Computed properties of Sc6MgZnN2 (R32)

This crystal was derived from Sc3ZnN (R-3c) by replacing 50% of the Zn by Mn in an ordered pattern, then replacing Mn by Mg.

How was it computed?
We optimised the atoms and lattice with plane-wave r2SCAN in VASP, keeping the symmetry. We then ran the hybrid HSE06 (VASP) and LDA (VASP) on the result. For comparison we relaxed it with PBEsol (Quantum ESPRESSO).

Computing times, on virtual CPUs of a shared Intel Xeon server
Method | k-points | One run
r2SCAN (VASP) | 6×6×6 | not given
PBEsol (Quantum ESPRESSO) | 6×6×6 | 2.2 min on 6 CPUs
LDA (VASP) | 6×6×6 | not given
MS-PBEl (VASP) | 6×6×6 | not given
M06-SX (VASP) | 3×3×3 | not given
HSE06 (VASP) | 6×6×6 | not given
One run is the wall time to compute the 10-atom cell from scratch, at fixed geometry with those k-points, plus any analysis of its bands, orbitals and charges, which differs between methods. HSE06 (VASP) takes its exact exchange from every second k-point along each axis.

HSE06 tends to make a metal's bands too wide and its moments too large, so a GGA is often nearer to measurement. The density of states is a broadened average over interpolated bands, and can be 20% or more from the value at the Fermi level itself. A review of the runs doubts the density of states, as the average over energy may be far from the value at the Fermi level itself, and can even change the other way.

Where are the atoms?
data_Sc6MgZnN2
_symmetry_space_group_name_H-M 'R32'
_symmetry_Int_Tables_number 155
_cell_length_a 6.3
_cell_length_b 6.3
_cell_length_c 15.454
_cell_angle_alpha 90
_cell_angle_beta 90
_cell_angle_gamma 120
loop_
_atom_site_label
_atom_site_fract_x
_atom_site_fract_y
_atom_site_fract_z
N1 0 0 0.25
Sc1 0 0.4844 0
Sc2 0 0.5231 0.5
Mg1 0 0 0
Zn1 0 0 0.5

What is known of its stability?
The machine-learned potential PET-OMat-S relaxes the crystal into a higher symmetry, or very nearly so.

What does the calculation predict?
Method | Formation energy (eV/atom) | Volume per atom (Å³) | Density of states at E_F (states/eV per atom)
r2SCAN | −1.014 | 17.70 | 0.63
HSE06 | n/a | n/a | 0.21
PBEsol | −0.959 | 17.12 | 0.80
LDA | n/a | n/a | 1.02

It has no band gap in r2SCAN, and the states at the Fermi level are mainly Sc d. It has none in HSE06 either.